Sr2ZrPbO6 (Pmma)

This crystal was derived from Sr2ZrTiO6 (C2/m; itself made from SrZrO3 by substitution) by replacing Ti by Pb, then rearranging the Pb and Zr atoms into a pattern of space group Pmma.

We optimised the atoms and lattice with plane-wave HSE06 in our DFT code, keeping the symmetry. For comparison we relaxed it with r2SCAN (our DFT code) and the machine-learned potential MACE-MPA-0+D3(BJ).

Computing times, on virtual CPUs of a shared AMD EPYC server
Method | k-points | One run
HSE06 (our DFT code) | 4×4×3 | 93 s on 2 CPUs
HSE06 (VASP) | 3×3×2 | not given
r2SCAN (our DFT code) | 4×4×3 | 62 s on 1 CPU
TPSS (VASP) | 4×4×3 | not given
TM (VASP) | 4×4×3 | not given
TPSSh (VASP) | 2×2×2 | not given
MACE-MPA-0+D3(BJ) | n/a | under 1 s on 1 CPU
One run is the wall time to compute the 20-atom cell from scratch, at fixed geometry with those k-points, plus any analysis of its bands, orbitals and charges, which differs between methods. Semilocal runs correct the energies, forces and stresses of HSE06 (VASP) for a coarse k-mesh, and a single run's time leaves them out.

A machine-learned potential finds that this structure, once disturbed, distorts and gains at least 11 meV per atom. Spin-orbit coupling is left out of the properties listed below, though the crystal holds Pb.

Property | HSE06 | r2SCAN | MACE-MPA-0+D3(BJ)
Band gap (eV) | 3.34 | 2.43 | n/a
Formation energy (eV/atom) | −2.553 | −2.756 | −2.728
Volume per atom (Å³) | 14.17 | 14.31 | 14.58
Harmonic-mean electron mass (m_e) | n/a | 0.413 | n/a

In HSE06 the gap is indirect; the conduction edge is mainly Pb s and O p.

At 0 K, PBEsol in our DFT code finds it unstable, with imaginary vibration at the zone centre (down to 87i cm⁻¹).

data_Sr2ZrPbO6
_symmetry_space_group_name_H-M 'Pmma'
_symmetry_Int_Tables_number 51
_cell_length_a 8.23
_cell_length_b 5.862
_cell_length_c 5.875
_cell_angle_alpha 90
_cell_angle_beta 90
_cell_angle_gamma 90
loop_
_atom_site_label
_atom_site_fract_x
_atom_site_fract_y
_atom_site_fract_z
O1 0.25 0 0.0979
O2 0.25 0.5 0.4173
O3 0.0494 0.2543 0.7462
Pb1 0 0 0
Zr1 0 0.5 0.5
Sr1 0.25 0 0.5162
Sr2 0.75 0.5 0.0104